Computed properties of NbW2AlN4 (P3m1)

The starting structure is that of WN (P6_3mc), with 1/4 of the W replaced by Nb and 1/4 of the W replaced by Al in one ordered arrangement.

Method
We optimised the atoms and lattice with plane-wave r2SCAN in our DFT code, keeping the symmetry. For comparison we relaxed it with the hybrid HSE06 (our DFT code) and PBEsol (our DFT code).

Computing times, on virtual CPUs of a shared AMD EPYC server
Method | k-points | One run
r2SCAN (our DFT code) | 14×14×3 | 57 s on 1 CPU
r2SCAN (VASP) | 14×14×3 | not given
PBEsol (our DFT code) | 14×14×3 | 38 s on 1 CPU
r2SCAN+SOC (our DFT code) | 14×14×3 | 1.9 min on 1 CPU
mBEEF (VASP) | 14×14×3 | not given
HSE06 (our DFT code) | 11×11×3 | 68 s on 4 CPUs
PBEsol+DMFT (w2dynamics) | 18×18×4 | not given
One run is the wall time to compute the 8-atom cell from scratch, at fixed geometry with those k-points, plus any analysis of its bands, orbitals and charges, which differs between methods. DMFT's k-points and times are for primitive cells, which can have fewer atoms, and one run covers its bands and all the iterations of its loop.

HSE06 tends to make a metal's bands too wide and its moments too large, so a GGA is often nearer to measurement. The density of states is a broadened average over interpolated bands, and can be 20% or more from the value at the Fermi level itself.

Properties
Formation energy (eV/atom): r2SCAN gives −0.629, HSE06 gives −0.488, PBEsol gives −0.625
Volume per atom (Å³): r2SCAN gives 11.73, HSE06 gives 11.60, PBEsol gives 11.61
Density of states at E_F (states/eV per atom): r2SCAN gives 0.38, HSE06 gives 0.21, PBEsol gives 0.44
Highest phonon at Γ (cm⁻¹): PBEsol gives 753

It has no band gap in r2SCAN. It has none in HSE06 either. LDA in the program VASP disagrees on the formation energy, giving −0.857 eV/atom. Dynamical mean-field theory (PBEsol+DMFT in w2dynamics; U = 3.1 eV and J = 0.48 eV on Nb d; a static U of 6 eV on N p) describes the paramagnet at 600 K. Such results depend on U and J, and some true Mott insulators stay metals. The paramagnet is a Fermi liquid. It has a mass enhancement of 1.0 and no large unscreened d moment.

Stability
At 0 K, PBEsol finds it unstable against strain.

Structure
The crystal is trigonal (P3m1). Its primitive cell in JSON:
{"lattice_angstrom": [[3.0171, 0.0, 0.0], [-1.5085, 2.6129, 0.0], [0.0, 0.0, 11.9047]], "species": ["N", "N", "N", "N", "Al", "Nb", "W", "W"], "fractional": [[0.6667, 0.3333, 0.987], [0.0, 0.0, 0.2583], [0.6667, 0.3333, 0.5213], [0.0, 0.0, 0.7783], [0.0, 0.0, 0.9387], [0.0, 0.0, 0.4228], [0.6667, 0.3333, 0.1614], [0.6667, 0.3333, 0.6823]]}